Computed properties of Pt5Ag3 (R-3m)

Pt5Ag3 was derived from Pt5Pd3 (R-3m) by replacing Pd by Ag.

How was it computed?
We optimised the atoms and lattice with plane-wave r2SCAN in our DFT code, keeping the symmetry. For comparison we relaxed it with PBEsol (our DFT code).

Computing times, on virtual CPUs of a shared AMD EPYC server
Method | k-points | One run
r2SCAN (our DFT code) | 9×9×9 | 57 s on 1 CPU
PBEsol (our DFT code) | 9×9×9 | 40 s on 1 CPU
MS0 (VASP) | 9×9×9 | not given
r2SCAN+D3(BJ) (our DFT code) | 9×9×9 | 76 s on 1 CPU
HSE06 (our DFT code) | 7×7×7 | 49 s on 8 CPUs
One run is the wall time to compute the 8-atom cell from scratch, at fixed geometry with those k-points, plus any analysis of its bands, orbitals and charges, which differs between methods.

The resistivity is only the part that phonons cause in a perfect, ordered crystal, by the Boltzmann equation with harmonic phonons and no thermal expansion. In tests, half of 74 compounds measured 1.1 to 2 times r2SCAN's value, or 1.2 to 2.1 times PBEsol's, in part from their defects. A quarter measured more, carbides often several times as much, and a few about a third less than was computed. Spin-orbit coupling is left out, and can matter with Pt: in tests with Ta, W, Re, Ir and Pt, leaving it out put the resistivity 4 to 36% low. The mean over directions is the inverse of the mean conductivity, and is near a polycrystal's value.

What does the calculation predict?
Property | r2SCAN | PBEsol
Formation energy (eV/atom) | −0.048 | −0.017
Volume per atom (Å³) | 15.81 | 15.44
Resistivity from phonons at 300 K (mean over directions), in μΩ cm | 8.00 | 7.11
Bulk modulus (GPa) | n/a | 220

It has no band gap in r2SCAN, and the states at the Fermi level are mainly Pt d. It has none in HSE06 either.

What is known of its stability?
At 0 K, r2SCAN finds no imaginary vibration in a supercell of 64 atoms.

Where are the atoms?
data_Pt5Ag3
_symmetry_space_group_name_H-M 'R-3m'
_symmetry_Int_Tables_number 166
_cell_length_a 5.578
_cell_length_b 5.578
_cell_length_c 14.077
_cell_angle_alpha 90
_cell_angle_beta 90
_cell_angle_gamma 120
loop_
_atom_site_label
_atom_site_fract_x
_atom_site_fract_y
_atom_site_fract_z
Ag1 0 0.5 0.5
Pt1 0 0 0
Pt2 0 0 0.5
Pt3 0 0.5 0